Relaxed structures: SiGe

Shear strain was applied to SiGe between [010] and [001]. The strain is the decrease of the right angle between them, in hundredths of a radian. Indices refer to the conventional cell of the ordered crystal (Cm). On the cubic axes of the simpler crystal in which Si and Ge aren't told apart, [001] is of the type <111> and [010] is of the type <110>. Only the atoms relaxed in the strained cells.

SiGe (Cm), +1.5% shear strain between [010] and [001], relaxed in PBE (GPAW):
10
Lattice="-3.9696 -0.0298 0 -1.9605 3.2296 -5.7292 -2.0333 -6.4852 -5.7292" pbc="T T T"
Ge -3.977 -1.589 -9.186
Ge -4.004 -4.083 -9.148
Si -5.962 -0.797 -8.039
Si -4.003 -4.88 -6.849
Si -5.988 -4.11 -5.775
Ge -5.963 -1.68 -5.776
Ge -3.979 -0.837 -4.557
Si -3.955 1.587 -4.564
Si -3.979 -1.663 -2.273
Ge -1.995 -0.833 -1.127

SiGe (Cm), +3% shear strain between [010] and [001], relaxed in PBE (GPAW):
10
Lattice="-3.9696 -0.0595 0 -1.9361 3.2147 -5.7292 -2.0819 -6.5001 -5.7292" pbc="T T T"
Ge -3.985 -1.618 -9.186
Ge -4.038 -4.113 -9.147
Si -5.969 -0.842 -8.039
Si -4.037 -4.91 -6.849
Si -6.021 -4.155 -5.775
Ge -5.972 -1.725 -5.776
Ge -3.988 -0.867 -4.557
Si -3.941 1.557 -4.564
Si -3.989 -1.693 -2.273
Ge -2.005 -0.848 -1.126

SiGe (Cm), +4.5% shear strain between [010] and [001], relaxed in PBE (GPAW):
10
Lattice="-3.9696 -0.0893 0 -1.9118 3.1999 -5.7292 -2.1304 -6.515 -5.7292" pbc="T T T"
Ge -3.992 -1.648 -9.186
Ge -4.072 -4.142 -9.147
Si -5.977 -0.886 -8.039
Si -4.071 -4.94 -6.849
Si -6.054 -4.199 -5.775
Ge -5.981 -1.769 -5.776
Ge -3.997 -0.896 -4.557
Si -3.926 1.527 -4.564
Si -3.999 -1.723 -2.273
Ge -2.014 -0.862 -1.126
